Relaxed structures: ZnO

In ZnO, a fraction x of the Zn atoms was replaced by Cd. Every composition used one cell of 8 atoms with 4 of these sites, and the atoms and the lattice relaxed.

Zn3CdO4 (Pm-3m), unstable to distortion according to a learned potential, relaxed in LDA (Quantum ESPRESSO):
{"group": "Pm-3m", "cell": {"a": 4.356}, "sites": [["Cd", "1a", 0, 0, 0], ["O", "1b", 0.5, 0.5, 0.5], ["O", "3d", 0, 0, 0.5], ["Zn", "3c", 0, 0.5, 0.5]]}

Zn3CdO4 (Pm-3m), unstable to distortion according to a learned potential, relaxed in vdW-DF3-opt2 (Quantum ESPRESSO):
{"group": "Pm-3m", "cell": {"a": 4.436}, "sites": [["Cd", "1a", 0, 0, 0], ["O", "1b", 0.5, 0.5, 0.5], ["O", "3d", 0, 0, 0.5], ["Zn", "3c", 0, 0.5, 0.5]]}

ZnCdO2 (P4/mmm), relaxed in vdW-DF3-opt2 (Quantum ESPRESSO):
{"group": "P4/mmm", "cell": {"a": 3.222, "c": 4.543}, "sites": [["Cd", "1a", 0, 0, 0], ["O", "1b", 0, 0, 0.5], ["O", "1c", 0.5, 0.5, 0], ["Zn", "1d", 0.5, 0.5, 0.5]]}

ZnCd3O4 (Pm-3m), unstable to distortion according to a learned potential, relaxed in LDA (Quantum ESPRESSO):
{"group": "Pm-3m", "cell": {"a": 4.566}, "sites": [["Cd", "3d", 0, 0, 0.5], ["O", "1a", 0, 0, 0], ["O", "3c", 0, 0.5, 0.5], ["Zn", "1b", 0.5, 0.5, 0.5]]}

ZnCd3O4 (Pm-3m), unstable to distortion according to a learned potential, relaxed in vdW-DF3-opt2 (Quantum ESPRESSO):
{"group": "Pm-3m", "cell": {"a": 4.651}, "sites": [["Cd", "3d", 0, 0, 0.5], ["O", "1a", 0, 0, 0], ["O", "3c", 0, 0.5, 0.5], ["Zn", "1b", 0.5, 0.5, 0.5]]}
